Relaxed structures from a DFT study of La on B's site in BN (P63/mmc)

They can include metastable forms and reference structures, such as a clean host or a free molecule. Learned potentials proposed many of the starting structures, and made any amorphous part.

A periodic cell (B47LaN48), relaxed in r2SCAN+rVV10:
96
Lattice="3.7508 -6.4965 6.5286 -7.5016 0 6.5286 -5.001 -8.662 0" pbc="T T T"
N -3.602 -8.026 1.137
B -3.766 -5.006 1.32
B -1.3 -0.733 1.3
N -2.512 -5.784 1.449
N 0.001 -1.43 1.432
N -3.75 -3.575 1.474
B -2.507 -2.883 1.518
B -1.265 -5.056 1.592
N -1.253 -3.607 1.584
B -0.003 -2.874 1.576
La -4.981 -7.244 2.699
N -2.506 -11.542 4.833
N 1.246 -5.049 4.825
B -3.751 -12.27 4.859
N -5.005 -11.544 4.925
B -2.499 -10.107 4.926
N -8.748 -9.383 4.903
N -1.254 -9.381 4.892
B -8.755 -7.941 4.92
B -1.247 -7.943 4.949
N -0.006 -7.217 4.871
B 0.001 -5.773 4.877
N -1.256 -5.053 4.938
B -1.252 -3.608 4.933
N -4.999 -2.891 4.92
N -2.503 -2.887 4.944
B -5.004 -1.442 4.862
B -7.508 -10.106 4.971
B -7.508 -5.771 5.041
B -6.251 -3.606 4.952
B -3.753 -3.605 4.983
B -5.003 -10.113 5.056
N -6.251 -9.378 5.106
N -3.755 -9.375 5.08
N -7.493 -7.22 5.072
N -2.507 -7.22 5.106
B -2.494 -5.77 5.076
N -6.246 -5.057 5.101
N -3.755 -5.057 5.122
B -3.735 -7.951 5.306
B -6.271 -7.949 5.299
B -5.003 -5.756 5.313
N -5.003 -7.219 5.434
N -2.639 -14.502 7.697
N -1.262 -12.12 7.712
B -11.194 -9.412 7.83
B -9.95 -7.255 7.845
B -3.803 -13.741 7.853
B -2.503 -11.494 7.874
N -3.75 -12.273 8
N -9.964 -10.149 8.02
N -8.698 -7.953 8.048
N 1.22 -7.959 7.985
B -0.02 -7.219 8.047
N -0.057 -5.778 8.01
N -2.526 -10.06 8.054
B -8.731 -9.398 8.094
B -1.259 -9.367 8.07
N -6.251 -12.275 8.192
B -7.496 -11.556 8.222
B -4.994 -11.557 8.156
N -7.489 -10.115 8.216
N -4.999 -10.109 8.231
B -3.761 -9.366 8.209
N -1.268 -7.931 8.156
B -7.484 -7.221 8.205
B -2.509 -7.213 8.24
N -7.51 -5.775 8.214
N -2.52 -5.775 8.242
B -1.276 -5.055 8.156
N -6.256 -3.606 8.187
N -3.744 -3.621 8.234
B -4.989 -2.905 8.161
B -6.246 -9.391 8.262
N -6.242 -7.944 8.29
N -3.761 -7.928 8.287
B -5.005 -7.21 8.313
N -5.015 -5.768 8.294
B -3.761 -5.055 8.278
B -6.266 -5.045 8.254
N -8.75 -13.713 11.314
N -7.498 -11.548 11.336
N -5 -7.22 11.34
N -2.497 -7.221 11.335
B -7.504 -14.434 11.356
N -6.241 -13.714 11.351
B -8.752 -12.275 11.36
B -6.251 -12.272 11.367
N -4.994 -11.552 11.424
B -7.5 -10.108 11.366
B -5 -10.106 11.391
N -6.25 -9.384 11.36
N -3.746 -9.389 11.393
B -6.25 -7.939 11.364
B -3.749 -7.94 11.352
B -4.996 -5.771 11.363

A periodic cell (B47LaN48, charge +2, atomic moments summing to 1.5 μB), relaxed in r2SCAN+rVV10:
96
Lattice="3.7508 -6.4965 6.5286 -7.5016 0 6.5286 -5.001 -8.662 0" pbc="T T T"
B -3.728 -5.021 1.227
B -1.262 -0.762 1.248
N -3.638 -8.009 1.3
N 0 -1.461 1.346
N -2.495 -5.771 1.368
B -1.243 -5.051 1.547
N -1.252 -3.611 1.534
B -2.496 -2.89 1.464
B 0.002 -2.902 1.524
La -5.065 -7.12 2.986
B -3.753 -12.269 4.838
N -2.506 -11.54 4.813
N 1.246 -5.05 4.815
N -5.005 -11.543 4.922
B -2.499 -10.104 4.911
N -8.746 -9.384 4.919
N -1.255 -9.381 4.87
B -8.751 -7.945 4.939
B -1.248 -7.944 4.941
N -0.008 -7.219 4.856
B -0.002 -5.775 4.868
N -1.257 -5.054 4.948
B -1.253 -3.609 4.942
N -4.999 -2.893 4.94
B -5 -1.445 4.869
B -7.508 -10.109 4.997
B -6.248 -3.606 4.974
B -3.753 -3.604 5.017
N -2.502 -2.888 4.96
B -5.003 -10.117 5.081
N -3.757 -9.371 5.098
N -7.484 -7.222 5.117
N -2.513 -7.222 5.127
B -7.511 -5.769 5.086
B -2.49 -5.77 5.116
N -6.249 -9.377 5.15
N -6.241 -5.064 5.153
N -3.757 -5.061 5.179
B -6.278 -7.96 5.414
B -3.725 -7.96 5.389
B -5 -5.745 5.449
N -5.001 -7.222 5.555
N -1.26 -12.139 7.69
N -2.612 -14.494 7.756
B -3.806 -13.707 7.791
B -2.535 -11.504 7.783
B -11.234 -9.438 7.829
B -9.95 -7.213 7.841
N -3.762 -12.264 7.908
N 0 -10.09 7.931
N 1.237 -7.95 7.937
N -9.988 -10.128 8.025
N -2.514 -10.082 8.011
B -1.254 -9.372 8.021
B -0.012 -7.221 8.012
N -0.029 -5.776 7.984
B -5.014 -11.544 8.112
B -8.742 -9.394 8.1
N -8.73 -7.946 8.053
N -1.254 -7.939 8.125
B -1.267 -5.05 8.145
N -6.254 -12.272 8.175
B -7.504 -11.552 8.217
N -7.502 -10.109 8.209
N -5.003 -10.107 8.218
B -3.76 -9.376 8.2
B -7.493 -7.218 8.217
B -2.501 -7.217 8.238
N -7.507 -5.777 8.211
N -2.506 -5.777 8.245
N -6.254 -3.611 8.18
N -3.751 -3.615 8.239
B -4.997 -2.903 8.163
B -6.254 -9.387 8.265
N -6.251 -7.943 8.302
N -3.751 -7.939 8.296
B -5.002 -7.217 8.335
N -5.008 -5.774 8.314
B -6.257 -5.051 8.264
B -3.754 -5.054 8.29
B -7.501 -14.436 11.319
N -8.749 -13.713 11.285
B -8.751 -12.272 11.306
N -7.496 -11.549 11.315
B -7.499 -10.106 11.338
N -6.248 -9.387 11.338
B -6.252 -7.942 11.343
B -3.748 -7.944 11.338
N -5 -7.221 11.33
N -2.495 -7.221 11.341
B -4.997 -5.773 11.316
N -6.238 -13.717 11.363
B -6.247 -12.273 11.354
N -4.99 -11.555 11.427
B -4.997 -10.107 11.379
N -3.742 -9.393 11.387

A periodic cell (B47LaN48, charge -2, atomic moments summing to 1.1 μB), relaxed in r2SCAN+rVV10:
96
Lattice="3.7508 -6.4965 6.5286 -7.5016 0 6.5286 -5.001 -8.662 0" pbc="T T T"
N -2.498 -5.782 1.256
N 0.006 -1.446 1.251
B -1.282 -0.716 1.335
B -3.771 -5.028 1.354
B -2.508 -2.883 1.417
N -4.988 -5.684 1.503
N -1.252 -3.61 1.46
La -4.496 -7.523 2.797
B -6.257 -3.611 4.835
N -5.002 -2.893 4.829
B -3.754 -12.27 4.934
N -2.512 -11.542 4.915
N -8.758 -9.38 4.915
N -1.26 -9.378 4.931
B -8.765 -7.923 4.908
N -7.504 -7.209 4.943
N -0.007 -7.213 4.889
B -7.511 -5.767 4.893
B 0.001 -5.769 4.911
N -6.262 -5.049 4.941
N -1.252 -5.047 4.948
N 1.243 -5.047 4.891
B -3.756 -3.609 4.922
B -1.257 -3.604 4.945
N -2.504 -2.884 4.928
B -5.02 -1.438 4.861
N -5.008 -11.546 4.968
B -7.513 -10.098 4.962
B -2.51 -10.106 4.985
B -1.255 -7.935 4.974
N -3.746 -5.047 5.045
B -5.012 -10.11 5.075
N -6.259 -9.388 5.079
N -3.76 -9.383 5.126
B -6.257 -7.927 5.091
N -2.502 -7.211 5.123
B -5.012 -5.776 5.072
B -2.497 -5.764 5.057
B -3.759 -7.933 5.322
N -5.017 -7.206 5.364
N -11.02 -8.08 7.039
B -11.191 -9.411 7.613
B -9.953 -7.261 7.619
N 1.226 -7.955 7.939
N -2.57 -14.491 7.997
N -9.974 -10.131 8.005
N 0.002 -10.077 7.951
N -8.717 -7.953 8.001
B -8.763 -5.06 7.969
B -7.502 -2.876 7.97
B -3.744 -13.741 8.09
B -2.475 -11.54 8.107
N -2.513 -10.079 8.131
B -8.733 -9.396 8.064
B -1.254 -9.375 8.085
B -7.495 -7.223 8.147
B -0.009 -7.217 8.072
N -7.505 -5.775 8.109
N -0.029 -5.776 8.112
N -6.253 -3.607 8.114
N -6.25 -12.273 8.239
N -3.745 -12.274 8.175
B -4.985 -11.559 8.226
N -7.491 -10.113 8.221
N -4.998 -10.107 8.25
B -3.751 -9.373 8.236
N -1.261 -7.933 8.156
B -1.26 -5.057 8.22
B -6.261 -5.047 8.188
B -4.994 -2.892 8.15
B -7.496 -11.555 8.252
B -6.245 -9.387 8.255
N -6.248 -7.941 8.275
N -3.757 -7.93 8.298
B -5.005 -7.211 8.301
B -2.504 -7.213 8.26
N -5.012 -5.768 8.296
N -2.513 -5.773 8.262
B -3.757 -5.054 8.297
N -3.749 -3.613 8.264
N -5.005 -11.542 11.327
B -5.005 -10.104 11.314
N -6.259 -9.38 11.34
N -3.755 -9.386 11.299
B -6.257 -12.281 11.388
N -7.511 -11.545 11.411
B -7.509 -10.109 11.396
B -6.25 -7.934 11.382
B -3.742 -7.933 11.371
N -5.006 -7.215 11.405
N -2.507 -7.232 11.435
N -6.244 -13.7 11.451
B -8.76 -12.289 11.489
B -4.988 -5.761 11.484
N -8.766 -13.706 11.567
B -7.49 -14.446 11.958

A periodic cell (B47LaN48, charge -4), relaxed in r2SCAN+rVV10:
96
Lattice="3.7508 -6.4965 6.5286 -7.5016 0 6.5286 -5.001 -8.662 0" pbc="T T T"
La -4.464 -7.534 0.357
N -4.995 -5.671 1.737
N -6.333 -7.993 1.79
B -1.276 -5.053 1.841
N -3.761 -3.568 1.826
N -1.263 -3.604 1.801
B -2.518 -2.877 1.82
B -0.013 -2.87 1.838
N -2.539 -1.456 1.814
B -3.782 -5.021 1.883
B -1.292 -0.71 1.899
B -3.727 -9.367 2.044
B -2.508 -7.252 2.043
N -2.507 -5.755 1.995
N -0.021 -1.454 2.001
N -3.552 -8.063 2.696
B -3.738 -7.95 4.266
N -5.018 -7.209 4.72
B -2.526 -10.11 4.848
N -3.763 -9.394 4.823
N -1.26 -9.38 4.84
B -8.767 -7.922 4.83
B -6.242 -7.921 4.82
N -2.492 -7.203 4.808
B -5.006 -5.797 4.83
B -5.022 -1.436 4.843
B -3.756 -12.268 4.896
N -2.513 -11.552 4.86
B -7.507 -10.092 4.917
B -4.993 -10.093 4.896
N -8.764 -9.376 4.861
N -6.262 -9.375 4.898
B -1.263 -7.928 4.858
N -7.515 -7.209 4.907
N 0.003 -7.215 4.891
B -7.506 -5.772 4.892
B -2.5 -5.787 4.886
B 0.009 -5.764 4.906
N -6.259 -5.051 4.93
N -3.758 -5.049 4.896
N 1.243 -5.046 4.855
B -6.257 -3.615 4.909
B -3.759 -3.613 4.939
N -5.012 -2.884 4.931
N -5.013 -11.546 4.969
N -1.25 -5.045 4.965
B -1.253 -3.606 4.975
N -2.511 -2.879 4.969
B -2.516 -7.208 8.047
N -2.52 -5.768 7.982
B -3.766 -5.048 8.039
N -6.255 -12.269 8.073
N -3.753 -12.269 8.15
B -4.988 -11.556 8.106
B -7.502 -11.55 8.093
N -7.494 -10.109 8.129
N -5.005 -10.102 8.106
B -6.251 -9.382 8.107
B -3.76 -9.366 8.117
N -6.252 -7.937 8.114
N -3.766 -7.924 8.072
N -1.272 -7.926 8.138
B -5.013 -7.206 8.077
N -5.019 -5.765 8.068
B -1.267 -5.053 8.063
N -3.752 -3.61 8.067
B -3.743 -13.743 8.209
B -2.474 -11.538 8.21
N -2.524 -10.07 8.212
B -1.266 -9.368 8.229
B -7.508 -7.221 8.223
B -0.018 -7.212 8.211
N -0.039 -5.772 8.165
B -6.27 -5.043 8.188
N -6.259 -3.605 8.242
B -4.999 -2.884 8.208
N -9.978 -10.13 8.319
B -8.745 -9.389 8.271
N -8.722 -7.948 8.327
N -7.51 -5.77 8.265
N -8.767 -13.707 10.905
B -7.521 -14.428 10.952
N -6.255 -13.702 11.187
N -7.495 -11.533 11.231
N -5.005 -7.235 11.243
N -2.509 -7.226 11.183
B -8.754 -12.307 11.338
B -6.256 -12.26 11.266
B -7.514 -10.106 11.322
B -6.247 -7.935 11.349
B -3.759 -7.948 11.269
B -4.969 -5.755 11.348
N -5.005 -11.543 11.384
B -5.011 -10.102 11.384
N -6.255 -9.382 11.361
N -3.755 -9.388 11.391

A periodic cell (B47LaN48, charge -3, atomic moments summing to 0.5 μB), relaxed in r2SCAN+rVV10:
96
Lattice="3.7508 -6.4965 6.5286 -7.5016 0 6.5286 -5.001 -8.662 0" pbc="T T T"
La -4.514 -7.546 0.401
N -4.996 -5.671 1.713
N -6.333 -7.983 1.833
B -1.278 -5.058 1.824
N -3.758 -3.568 1.81
N -1.261 -3.603 1.789
B -2.515 -2.874 1.816
B -0.01 -2.872 1.817
N -2.531 -1.45 1.817
B -3.776 -5.02 1.864
B -1.291 -0.701 1.932
B -2.51 -7.274 2.029
N -2.513 -5.767 1.968
N -0.002 -1.443 2.006
B -3.706 -9.411 2.207
N -3.559 -8.072 2.731
B -3.74 -7.947 4.322
N -5.016 -7.208 4.746
N -2.513 -11.552 4.844
B -8.759 -7.926 4.822
B -6.24 -7.921 4.837
N -2.491 -7.204 4.833
B -5.007 -5.794 4.84
N 1.237 -5.044 4.841
B -5.013 -1.44 4.82
B -3.762 -12.27 4.888
B -7.504 -10.095 4.92
B -4.995 -10.095 4.928
B -2.523 -10.107 4.873
N -8.761 -9.377 4.854
N -6.26 -9.376 4.913
N -3.761 -9.395 4.86
N -1.259 -9.381 4.858
B -1.263 -7.926 4.878
N -7.513 -7.21 4.905
N 0.004 -7.215 4.91
B -7.505 -5.772 4.886
B -2.5 -5.786 4.896
B 0.004 -5.765 4.909
N -6.259 -5.049 4.919
N -3.757 -5.05 4.893
B -6.256 -3.614 4.888
B -3.756 -3.614 4.927
N -5.009 -2.884 4.904
N -5.012 -11.546 4.979
N -1.252 -5.046 4.969
B -1.254 -3.608 4.979
N -2.509 -2.881 4.964
B -2.514 -7.208 8.037
N -5.02 -5.763 8.046
N -2.522 -5.766 7.988
B -3.769 -5.045 8.017
N -3.76 -3.603 8.042
N -6.258 -12.268 8.069
B -4.992 -11.552 8.101
B -7.504 -11.549 8.073
N -7.494 -10.11 8.121
N -5.004 -10.1 8.097
B -6.25 -9.38 8.097
B -3.759 -9.364 8.105
N -6.251 -7.937 8.105
N -3.765 -7.922 8.06
N -1.268 -7.924 8.129
B -5.012 -7.206 8.058
B -1.268 -5.051 8.062
B -3.751 -13.737 8.229
N -3.755 -12.267 8.151
B -2.482 -11.533 8.2
N -2.521 -10.069 8.195
B -1.263 -9.365 8.217
B -7.505 -7.223 8.22
B -0.016 -7.21 8.21
N -7.511 -5.771 8.246
N -0.038 -5.771 8.169
B -6.272 -5.046 8.162
N -6.26 -3.602 8.212
B -5.006 -2.881 8.172
N -9.989 -10.118 8.315
B -8.736 -9.385 8.273
N -8.714 -7.955 8.341
N -8.762 -13.705 10.944
B -7.511 -14.427 10.976
N -6.252 -13.703 11.193
B -8.76 -12.282 11.247
N -7.495 -11.537 11.237
N -5.005 -7.237 11.247
N -2.507 -7.224 11.191
B -6.251 -12.26 11.258
B -7.513 -10.101 11.339
B -3.761 -7.95 11.253
B -4.983 -5.76 11.336
N -5.004 -11.544 11.377
B -5.009 -10.103 11.378
N -6.255 -9.383 11.372
N -3.754 -9.388 11.373
B -6.25 -7.936 11.358

A periodic cell (B47LaN48, charge -3, atomic moments summing to 1.6 μB), relaxed in r2SCAN+rVV10:
96
Lattice="3.7508 -6.4965 6.5286 -7.5016 0 6.5286 -5.001 -8.662 0" pbc="T T T"
La -4.576 -7.613 0.44
N -5 -5.687 1.702
B -1.272 -5.052 1.795
B -3.784 -5.033 1.845
N -3.759 -3.58 1.788
N -1.258 -3.601 1.759
B -2.519 -2.881 1.783
B -0.006 -2.859 1.79
N -2.537 -1.459 1.781
N -6.348 -7.987 1.858
B -1.292 -0.715 1.893
N -2.508 -5.776 1.96
N 0.001 -1.429 1.967
B -3.691 -9.38 2.132
B -2.478 -7.254 2.147
N -3.546 -8.051 2.754
B -3.738 -7.943 4.341
N -2.506 -11.552 4.826
N -1.257 -9.377 4.84
B -8.758 -7.928 4.833
B -6.24 -7.923 4.84
N -5.015 -7.209 4.764
N 1.24 -5.044 4.786
B -5.011 -1.442 4.842
B -3.756 -12.264 4.859
B -7.502 -10.095 4.918
B -4.99 -10.093 4.915
B -2.52 -10.102 4.857
N -8.76 -9.378 4.864
N -6.258 -9.378 4.905
N -3.757 -9.393 4.865
B -1.263 -7.926 4.883
N -7.513 -7.212 4.913
N -2.489 -7.201 4.858
N 0.002 -7.211 4.89
B -7.506 -5.773 4.903
B -5.008 -5.795 4.855
B -2.501 -5.784 4.92
B -0.001 -5.767 4.891
N -6.259 -5.053 4.939
N -3.756 -5.049 4.91
B -6.261 -3.615 4.922
B -3.757 -3.613 4.941
N -5.01 -2.884 4.93
N -5.006 -11.547 4.961
N -1.25 -5.043 4.974
B -1.251 -3.605 4.973
N -2.507 -2.881 4.965
N -5.021 -5.761 8.046
N -2.522 -5.767 8.006
B -3.767 -5.045 8.022
N -3.751 -3.607 8.047
N -6.257 -12.267 8.073
B -4.993 -11.55 8.11
B -7.502 -11.545 8.079
N -7.492 -10.104 8.121
N -5.005 -10.099 8.101
B -6.25 -9.378 8.094
B -3.76 -9.365 8.114
N -6.256 -7.933 8.088
N -3.769 -7.922 8.073
N -1.273 -7.929 8.137
B -5.014 -7.204 8.056
B -2.517 -7.209 8.058
B -6.27 -5.037 8.145
B -1.27 -5.05 8.073
B -3.76 -13.734 8.247
N -3.759 -12.267 8.165
B -2.482 -11.538 8.203
N -2.523 -10.074 8.198
B -1.265 -9.372 8.212
B -7.507 -7.216 8.196
B -0.019 -7.214 8.206
N -7.512 -5.767 8.221
N -0.043 -5.771 8.174
N -6.258 -3.597 8.209
B -4.994 -2.883 8.193
B -8.736 -9.391 8.288
N -8.727 -7.945 8.341
N -9.964 -10.133 8.361
N -8.765 -13.704 10.933
B -7.497 -14.445 10.978
N -6.254 -13.704 11.22
B -8.755 -12.277 11.213
N -7.498 -11.531 11.207
N -5.01 -7.22 11.225
N -2.506 -7.224 11.221
B -5.006 -5.765 11.185
B -6.254 -12.263 11.273
B -7.51 -10.099 11.319
B -6.252 -7.932 11.343
B -3.756 -7.942 11.33
N -5.006 -11.545 11.397
B -5.006 -10.103 11.395
N -6.254 -9.378 11.365
N -3.757 -9.39 11.42

A periodic cell (B47LaN48, charge -1, atomic moments summing to 0.5 μB), relaxed in r2SCAN+rVV10:
96
Lattice="3.7508 -6.4965 6.5286 -7.5016 0 6.5286 -5.001 -8.662 0" pbc="T T T"
N -2.507 -5.806 1.307
N 0.028 -1.424 1.281
B -1.283 -0.711 1.34
B -3.774 -5.03 1.388
B -2.508 -2.882 1.428
N -6.328 -7.992 1.492
B -1.263 -5.063 1.483
N -1.25 -3.608 1.485
B 0.004 -2.873 1.472
N -4.992 -5.683 1.558
La -4.516 -7.537 2.769
N -5 -2.895 4.834
B -5.016 -1.44 4.85
B -3.753 -12.27 4.921
N -5.009 -11.544 4.947
N -2.51 -11.543 4.903
B -7.513 -10.097 4.925
N -8.755 -9.38 4.892
N -1.256 -9.38 4.92
B -8.767 -7.925 4.909
N -0.006 -7.215 4.879
B -7.515 -5.765 4.95
B 0.002 -5.771 4.9
N -1.256 -5.049 4.933
N 1.243 -5.048 4.883
B -6.256 -3.607 4.87
B -3.757 -3.608 4.907
B -1.256 -3.605 4.924
N -2.505 -2.884 4.897
B -2.505 -10.107 4.969
N -6.254 -9.373 5.037
B -1.25 -7.939 4.961
N -7.506 -7.206 4.993
B -2.495 -5.771 5.047
N -3.759 -5.058 5.04
N -6.26 -5.047 5.022
B -5.006 -10.109 5.051
N -3.757 -9.38 5.101
N -2.5 -7.214 5.106
B -6.276 -7.923 5.155
B -5.023 -5.755 5.189
B -3.754 -7.933 5.3
N -5.021 -7.204 5.366
N -11.033 -8.068 7.042
B -11.168 -9.443 7.511
B -9.923 -7.267 7.566
N -9.968 -10.137 7.924
N -8.706 -7.958 7.942
N 1.23 -7.954 7.937
N 0.003 -10.081 7.965
B -8.722 -9.4 8.002
B -3.757 -13.734 8.099
B -2.485 -11.536 8.127
N -2.515 -10.078 8.139
B -1.255 -9.375 8.088
B -7.49 -7.222 8.145
B -0.01 -7.216 8.07
N -7.509 -5.775 8.141
N -0.031 -5.775 8.117
N -6.255 -3.603 8.129
B -4.992 -2.897 8.13
N -6.253 -12.272 8.238
N -3.75 -12.271 8.184
B -7.496 -11.555 8.239
B -4.991 -11.556 8.226
N -7.49 -10.113 8.193
N -5 -10.104 8.249
B -6.245 -9.386 8.249
B -3.754 -9.371 8.238
N -1.261 -7.933 8.154
B -1.264 -5.055 8.221
B -6.264 -5.046 8.212
N -6.248 -7.94 8.272
N -3.759 -7.928 8.298
B -5.005 -7.209 8.309
B -2.505 -7.212 8.258
N -5.015 -5.766 8.3
N -2.516 -5.772 8.263
B -3.758 -5.053 8.302
N -3.75 -3.612 8.254
B -5.004 -10.104 11.333
N -6.256 -9.381 11.344
N -3.752 -9.388 11.324
B -6.256 -12.28 11.391
N -7.507 -11.547 11.41
N -5.002 -11.543 11.355
B -7.506 -10.111 11.394
B -6.248 -7.936 11.379
B -3.743 -7.935 11.372
N -5.004 -7.216 11.403
N -2.504 -7.236 11.445
N -6.242 -13.7 11.453
B -8.759 -12.288 11.473
B -4.989 -5.761 11.47
N -8.766 -13.707 11.55
B -7.496 -14.441 11.933

A periodic cell (B47LaN48, charge +1, atomic moments summing to 0.8 μB), relaxed in r2SCAN+rVV10:
96
Lattice="3.7508 -6.4965 6.5286 -7.5016 0 6.5286 -5.001 -8.662 0" pbc="T T T"
N -3.656 -8.029 1.22
B -1.254 -0.764 1.234
B -3.771 -5.022 1.336
N 0.007 -1.456 1.372
N -2.526 -5.791 1.471
B -2.502 -2.889 1.494
B -0.003 -2.899 1.547
B -1.269 -5.064 1.595
N -1.258 -3.616 1.565
La -4.933 -7.226 2.866
N -2.506 -11.541 4.836
N 1.244 -5.049 4.813
B -3.752 -12.268 4.851
N -5.006 -11.542 4.923
B -2.498 -10.106 4.938
N -8.748 -9.382 4.903
N -1.254 -9.382 4.896
B -8.754 -7.942 4.931
N -0.007 -7.218 4.863
B -0.002 -5.774 4.867
N -1.258 -5.053 4.94
B -1.254 -3.607 4.934
N -5 -2.89 4.923
N -2.503 -2.886 4.943
B -5.002 -1.442 4.859
B -7.509 -10.106 4.978
B -1.247 -7.944 4.954
B -6.25 -3.606 4.96
B -3.755 -3.603 4.992
B -5.003 -10.114 5.075
N -6.251 -9.376 5.119
N -3.755 -9.375 5.108
N -7.491 -7.22 5.089
N -2.508 -7.22 5.126
B -7.509 -5.769 5.064
B -2.494 -5.769 5.094
N -6.246 -5.057 5.125
N -3.756 -5.056 5.141
B -6.274 -7.951 5.342
B -3.731 -7.953 5.353
B -5.003 -5.75 5.359
N -5.003 -7.218 5.486
N -2.644 -14.506 7.668
B -3.802 -13.686 7.801
N -1.288 -12.149 7.796
B -11.199 -9.428 7.836
B -2.516 -11.48 7.89
B -9.977 -7.255 7.866
N -3.761 -12.251 7.951
N -9.972 -10.15 8.022
N -0.004 -10.077 7.983
N -8.723 -7.954 8.04
N 1.238 -7.946 7.955
B -0.008 -7.21 8.028
N -0.026 -5.765 8.006
B -5.007 -11.539 8.136
N -2.523 -10.053 8.067
B -8.738 -9.399 8.093
B -1.255 -9.36 8.065
N -1.253 -7.922 8.146
N -6.252 -12.266 8.188
B -7.502 -11.552 8.225
N -7.495 -10.112 8.217
N -5.004 -10.1 8.234
B -3.764 -9.359 8.216
B -7.5 -7.224 8.204
B -2.502 -7.207 8.243
N -7.517 -5.779 8.217
N -2.506 -5.769 8.247
B -1.265 -5.042 8.159
N -6.258 -3.614 8.184
N -3.747 -3.62 8.237
B -4.993 -2.911 8.16
B -6.253 -9.384 8.268
N -6.252 -7.94 8.295
N -3.756 -7.923 8.294
B -5.008 -7.209 8.322
N -5.013 -5.769 8.303
B -6.267 -5.052 8.259
B -3.756 -5.053 8.284
B -7.503 -14.435 11.338
N -8.751 -13.713 11.301
B -8.752 -12.273 11.342
N -7.498 -11.549 11.341
B -6.252 -7.942 11.348
B -3.748 -7.942 11.336
N -5.001 -7.22 11.327
N -2.497 -7.221 11.331
B -4.998 -5.772 11.327
N -6.242 -13.716 11.36
B -6.25 -12.273 11.371
N -4.994 -11.553 11.433
B -7.5 -10.108 11.365
B -4.999 -10.107 11.388
N -6.249 -9.386 11.355
N -3.745 -9.39 11.387

A periodic cell (B47LaN48, charge +2, atomic moments summing to 1.5 μB), relaxed in r2SCAN+rVV10:
96
Lattice="3.7508 -6.4965 6.5286 -7.5016 0 6.5286 -5.001 -8.662 0" pbc="T T T"
B -1.27 -0.781 1.112
N -3.622 -8.018 1.215
N 0.009 -1.458 1.285
N -2.476 -5.79 1.397
B -3.721 -5.061 1.381
B -2.487 -2.915 1.45
N -4.994 -5.722 1.472
B -1.228 -5.066 1.541
N -3.738 -3.627 1.474
N -1.236 -3.625 1.516
B 0.012 -2.908 1.488
La -5.103 -7.541 3.003
B -3.756 -12.264 4.84
N -2.507 -11.537 4.839
N -0.012 -7.213 4.819
B -0.008 -5.768 4.827
N 1.24 -5.043 4.775
B -5.005 -1.44 4.834
N -5.008 -11.535 4.934
B -2.495 -10.103 4.94
N -8.751 -9.378 4.91
N -1.256 -9.377 4.885
B -8.758 -7.94 4.943
B -1.25 -7.938 4.934
N -1.262 -5.047 4.907
B -6.252 -3.6 4.914
B -1.257 -3.603 4.926
N -5.002 -2.886 4.886
N -2.504 -2.878 4.94
B -7.515 -10.103 5.002
B -3.756 -3.598 4.968
B -5.004 -10.115 5.122
N -3.757 -9.366 5.124
N -7.494 -7.217 5.129
N -2.51 -7.214 5.121
B -7.51 -5.762 5.057
B -2.498 -5.761 5.072
N -6.248 -5.052 5.091
N -3.757 -5.049 5.12
N -6.254 -9.369 5.175
B -5.002 -5.736 5.336
B -6.284 -7.942 5.433
B -3.722 -7.942 5.393
N -5.002 -7.206 5.518
N -2.615 -14.515 7.587
B -3.8 -13.728 7.735
B -11.209 -9.447 7.736
B -9.937 -7.225 7.841
N -3.755 -12.294 7.922
B -2.515 -11.551 7.928
N 1.242 -7.976 7.859
N -0.023 -5.8 7.937
N -9.976 -10.145 7.971
B -0.007 -7.245 7.959
N -6.247 -12.294 8.15
B -5.004 -11.571 8.107
N -2.502 -10.121 8.085
B -8.73 -9.408 8.075
B -1.243 -9.405 8.074
N -8.718 -7.96 8.052
N -1.244 -7.967 8.114
B -1.259 -5.072 8.113
N -6.246 -3.622 8.146
B -4.987 -2.92 8.124
B -7.496 -11.572 8.194
N -7.494 -10.128 8.193
N -4.995 -10.132 8.219
B -3.751 -9.404 8.214
B -7.481 -7.231 8.205
B -2.491 -7.241 8.217
N -7.491 -5.789 8.194
N -2.497 -5.8 8.22
B -6.243 -5.066 8.238
N -3.743 -3.633 8.212
B -6.245 -9.409 8.254
N -6.24 -7.962 8.279
N -3.742 -7.963 8.274
B -4.991 -7.234 8.31
N -4.996 -5.79 8.293
B -3.742 -5.074 8.263
B -7.505 -14.431 11.298
N -8.754 -13.709 11.265
B -8.753 -12.269 11.314
N -7.501 -11.547 11.332
B -7.502 -10.105 11.345
B -5.002 -10.104 11.348
N -6.253 -9.383 11.317
N -3.748 -9.387 11.34
B -6.258 -7.939 11.301
B -3.754 -7.939 11.288
N -5.006 -7.216 11.276
N -2.501 -7.216 11.303
B -5.004 -5.767 11.281
N -6.244 -13.712 11.352
B -6.25 -12.268 11.356
N -4.994 -11.55 11.409
